Relaxed structures: In3AlAs2Sb2

One point defect at a time was put into In3AlAs2Sb2: As-on-Al antisite; As vacancy; In vacancy (site 2 of 2). The perfect cell has 32 atoms. Its lattice was held, and the atoms relaxed.

In3AlAs2Sb2 (Fmm2), relaxed in r2SCAN:
{"group": "Fmm2", "cell": {"a": 8.783, "b": 8.829, "c": 12.45}, "sites": [["Al", "4a", 0, 0, 0.6364], ["As", "8d", 0.2389, 0, 0.7454], ["In", "4a", 0, 0, 0.1304], ["In", "8b", 0.25, 0.25, 0.3663], ["Sb", "8c", 0, 0.2367, 0.505]]}

In3AlAs2Sb2 (Fmm2), relaxed in r2SCAN+D3(BJ):
{"group": "Fmm2", "cell": {"a": 8.739, "b": 8.786, "c": 12.388}, "sites": [["Al", "4a", 0, 0, 0.3635], ["As", "8d", 0.239, 0, 0.2547], ["In", "4a", 0, 0, 0.8696], ["In", "8b", 0.25, 0.25, 0.1338], ["Sb", "8c", 0, 0.2366, 0.495]]}

A neutral As-on-Al antisite in In3AlAs2Sb2 (Fmm2), 32-atom cell, relaxed in r2SCAN:
{"group": "Imm2", "cell": {"a": 8.829, "b": 17.566, "c": 12.45}, "sites": [["Al", "2b", 0, 0.5, 0.1336], ["Al", "4d", 0, 0.2509, 0.6351], ["As", "2a", 0, 0, 0.1407], ["As", "4d", 0, 0.1307, 0.7427], ["As", "4d", 0, 0.132, 0.2461], ["As", "4d", 0, 0.3688, 0.7468], ["As", "4d", 0, 0.3854, 0.2482], ["In", "2a", 0, 0, 0.6275], ["In", "2b", 0, 0.5, 0.6349], ["In", "4d", 0, 0.2583, 0.1329], ["In", "8e", 0.247, 0.1265, 0.8654], ["In", "8e", 0.2476, 0.1271, 0.3659], ["Sb", "4c", 0.2374, 0.5, 0.0016], ["Sb", "4c", 0.2382, 0, 0.0026], ["Sb", "8e", 0.2389, 0.2502, 0.5066]]}

A neutral As-on-Al antisite in In3AlAs2Sb2 (Fmm2), 32-atom cell, relaxed in PBEsol:
{"group": "Imm2", "cell": {"a": 8.796, "b": 17.483, "c": 12.411}, "sites": [["Al", "2b", 0, 0.5, 0.1339], ["Al", "4d", 0, 0.2508, 0.6355], ["As", "2a", 0, 0, 0.1398], ["As", "4d", 0, 0.1302, 0.743], ["As", "4d", 0, 0.1306, 0.2458], ["As", "4d", 0, 0.3691, 0.7472], ["As", "4d", 0, 0.3847, 0.2486], ["In", "2a", 0, 0, 0.6277], ["In", "2b", 0, 0.5, 0.6352], ["In", "4d", 0, 0.2578, 0.1323], ["In", "8e", 0.2469, 0.1265, 0.8654], ["In", "8e", 0.2479, 0.1267, 0.3659], ["Sb", "4c", 0.2375, 0.5, 0.002], ["Sb", "4c", 0.2395, 0, 0.0024], ["Sb", "8e", 0.2386, 0.2502, 0.5063]]}

A neutral As-on-Al antisite in In3AlAs2Sb2 (Fmm2), 32-atom cell, relaxed in r2SCAN+D3(BJ):
{"group": "Imm2", "cell": {"a": 8.786, "b": 17.477, "c": 12.388}, "sites": [["Al", "2a", 0, 0, 0.8666], ["Al", "4d", 0, 0.2491, 0.3649], ["As", "2b", 0, 0.5, 0.8581], ["As", "4d", 0, 0.1141, 0.751], ["As", "4d", 0, 0.1312, 0.2533], ["As", "4d", 0, 0.3674, 0.7547], ["As", "4d", 0, 0.3694, 0.2575], ["In", "2a", 0, 0, 0.3651], ["In", "2b", 0, 0.5, 0.3727], ["In", "4d", 0, 0.2407, 0.867], ["In", "8e", 0.2464, 0.3736, 0.1343], ["In", "8e", 0.2473, 0.3729, 0.6347], ["Sb", "4c", 0.2374, 0, 0.9987], ["Sb", "4c", 0.2375, 0.5, 0.9968], ["Sb", "8e", 0.239, 0.2499, 0.4934]]}

A neutral As vacancy in In3AlAs2Sb2 (Fmm2), 32-atom cell, relaxed in r2SCAN:
31
Lattice="-8.8292 0 0 4.4146 -8.7832 -6.225 4.4146 -8.7832 6.225" pbc="T T T"
In 2.392 -6.372 -4.251
In -2.419 -6.374 -4.249
As 4.402 -11.085 -3.202
As -0.013 -11.069 -3.069
As -0.014 -6.419 -3.042
In -4.427 -4.783 -2.195
Al -0.013 -13.135 -1.665
In -0.013 -8.75 -1.714
In 4.401 -13.308 -1.609
Al -0.013 -4.378 -1.623
Al 4.402 -9.416 -1.444
Sb -6.584 -4.39 -0.216
Sb -2.271 -4.389 -0.216
Sb -2.308 -8.74 -0.082
Sb 2.282 -8.742 -0.083
Sb -2.108 -13.143 -0.027
Sb 2.081 -13.146 -0.026
Sb 2.266 -17.367 0.093
Sb 6.538 -17.367 0.093
In -2.268 -6.487 1.644
In 2.243 -6.488 1.643
In -6.553 -2.191 1.551
In -2.302 -2.19 1.553
In -2.199 -10.925 1.709
In 2.172 -10.926 1.709
As -0.013 -6.743 3.114
As 4.401 -11.042 3.208
As -4.428 -6.47 3.213
As -0.013 -10.875 3.255
In 4.402 -8.772 4.674
Al -0.012 -8.734 4.658

A neutral As vacancy in In3AlAs2Sb2 (Fmm2), 32-atom cell, relaxed in PBEsol:
31
Lattice="-8.7965 0 0 4.3982 -8.7413 -6.2056 4.3982 -8.7413 6.2056" pbc="T T T"
In -2.447 -6.347 -4.207
In 2.423 -6.348 -4.205
As 4.385 -11.058 -3.207
As -0.013 -11.007 -3.061
As -0.013 -6.394 -3.057
In -4.411 -4.769 -2.192
Al -0.013 -13.07 -1.656
In -0.013 -8.697 -1.709
In 4.386 -13.252 -1.593
Al -0.013 -4.368 -1.622
Al 4.385 -9.35 -1.472
Sb -6.548 -4.366 -0.226
Sb -2.275 -4.366 -0.226
Sb -2.298 -8.694 -0.083
Sb 2.272 -8.694 -0.083
Sb -2.098 -13.095 -0.013
Sb 2.072 -13.093 -0.014
Sb 2.251 -17.266 0.1
Sb 6.519 -17.267 0.101
In -6.526 -2.175 1.542
In -2.296 -2.176 1.542
In -2.264 -6.451 1.638
In 2.238 -6.45 1.638
In -2.192 -10.871 1.7
In 2.166 -10.871 1.7
As -0.013 -6.711 3.097
As 4.385 -10.99 3.195
As -0.013 -10.836 3.247
As -4.411 -6.447 3.208
Al -0.013 -8.694 4.653
In 4.385 -8.738 4.662

A neutral As vacancy in In3AlAs2Sb2 (Fmm2), 32-atom cell, relaxed in r2SCAN+D3(BJ):
31
Lattice="-8.7858 0 0 4.3929 -8.7387 -6.1938 4.3929 -8.7387 6.1938" pbc="T T T"
In -2.431 -6.344 -4.209
In 2.404 -6.347 -4.21
As 4.379 -11.038 -3.193
As -0.013 -11.013 -3.052
As -0.013 -6.385 -3.042
In -4.407 -4.773 -2.184
Al -0.013 -13.068 -1.653
In -0.013 -8.698 -1.713
In 4.38 -13.245 -1.595
Al -0.013 -4.357 -1.623
Al 4.381 -9.358 -1.454
Sb -6.55 -4.368 -0.221
Sb -2.262 -4.368 -0.221
Sb -2.297 -8.692 -0.089
Sb 2.272 -8.691 -0.089
Sb -2.095 -13.083 -0.019
Sb 2.069 -13.083 -0.019
Sb 2.252 -17.271 0.1
Sb 6.508 -17.272 0.098
In -6.519 -2.18 1.542
In -2.294 -2.18 1.541
In -2.258 -6.453 1.636
In 2.232 -6.453 1.637
In -2.184 -10.865 1.699
In 2.16 -10.865 1.698
As -0.013 -6.713 3.097
As 4.381 -10.983 3.189
As -0.012 -10.825 3.246
As -4.406 -6.438 3.2
Al -0.014 -8.69 4.643
In 4.38 -8.729 4.65

A neutral In vacancy (site 2 of 2) in In3AlAs2Sb2 (Fmm2), 32-atom cell, relaxed in r2SCAN:
{"group": "C2", "cell": {"a": 19.66, "b": 12.45, "c": 8.829, "beta": 116.68}, "sites": [["Al", "4c", 0.1213, 0.2363, 0.8757], ["Al", "4c", 0.1215, 0.7397, 0.3758], ["As", "4c", 0.0049, 0.6254, 0.2538], ["As", "4c", 0.0063, 0.1212, 0.7448], ["As", "4c", 0.2434, 0.1318, 0.997], ["As", "4c", 0.2454, 0.6333, 0.4994], ["In", "2a", 0, 0.0176, 0], ["In", "2a", 0, 0.5043, 0], ["In", "2b", 0, 0.5049, 0.5], ["In", "4c", 0.1194, 0.2403, 0.3691], ["In", "4c", 0.1233, 0.7457, 0.8697], ["In", "4c", 0.2376, 0.0133, 0.7369], ["In", "4c", 0.2488, 0.0069, 0.2497], ["Sb", "4c", 0.0952, 0.8789, 0.584], ["Sb", "4c", 0.1223, 0.8698, 0.136], ["Sb", "4c", 0.126, 0.3678, 0.6403], ["Sb", "4c", 0.1322, 0.3719, 0.1221]]}

A neutral In vacancy (site 2 of 2) in In3AlAs2Sb2 (Fmm2), 32-atom cell, relaxed in PBEsol:
{"group": "C2", "cell": {"a": 19.571, "b": 12.411, "c": 8.796, "beta": 116.71}, "sites": [["Al", "4c", 0.1201, 0.7665, 0.3668], ["Al", "4c", 0.1218, 0.258, 0.8649], ["As", "4c", 0.0045, 0.3727, 0.7546], ["As", "4c", 0.0056, 0.8858, 0.2756], ["As", "4c", 0.2443, 0.868, 0.4909], ["As", "4c", 0.2453, 0.3669, 0.9919], ["In", "2a", 0, 0.4942, 0], ["In", "2a", 0, 0.9801, 0], ["In", "2b", 0, 0.4948, 0.5], ["In", "4c", 0.1186, 0.7621, 0.8677], ["In", "4c", 0.1235, 0.2514, 0.3815], ["In", "4c", 0.2395, 0.9881, 0.7397], ["In", "4c", 0.2487, 0.9929, 0.2476], ["Sb", "4c", 0.0948, 0.1143, 0.6072], ["Sb", "4c", 0.1218, 0.1299, 0.1092], ["Sb", "4c", 0.126, 0.6329, 0.6116], ["Sb", "4c", 0.1306, 0.6303, 0.1404]]}

A neutral In vacancy (site 2 of 2) in In3AlAs2Sb2 (Fmm2), 32-atom cell, relaxed in r2SCAN+D3(BJ):
{"group": "C2", "cell": {"a": 19.561, "b": 12.388, "c": 8.786, "beta": 116.69}, "sites": [["Al", "4c", 0.121, 0.4855, 0.3753], ["Al", "4c", 0.1214, 0.9902, 0.8763], ["As", "4c", 0.0048, 0.8757, 0.7539], ["As", "4c", 0.0063, 0.3692, 0.2423], ["As", "4c", 0.2436, 0.3819, 0.4973], ["As", "4c", 0.2452, 0.8836, 0.9993], ["In", "2a", 0, 0.7549, 0], ["In", "2b", 0, 0.2681, 0.5], ["In", "2b", 0, 0.7544, 0.5], ["In", "4c", 0.119, 0.4895, 0.8691], ["In", "4c", 0.1233, 0.9963, 0.3687], ["In", "4c", 0.2377, 0.2634, 0.2369], ["In", "4c", 0.2488, 0.2569, 0.7499], ["Sb", "4c", 0.0944, 0.1309, 0.083], ["Sb", "4c", 0.1222, 0.1198, 0.6358], ["Sb", "4c", 0.126, 0.6175, 0.1405], ["Sb", "4c", 0.1322, 0.6215, 0.6222]]}
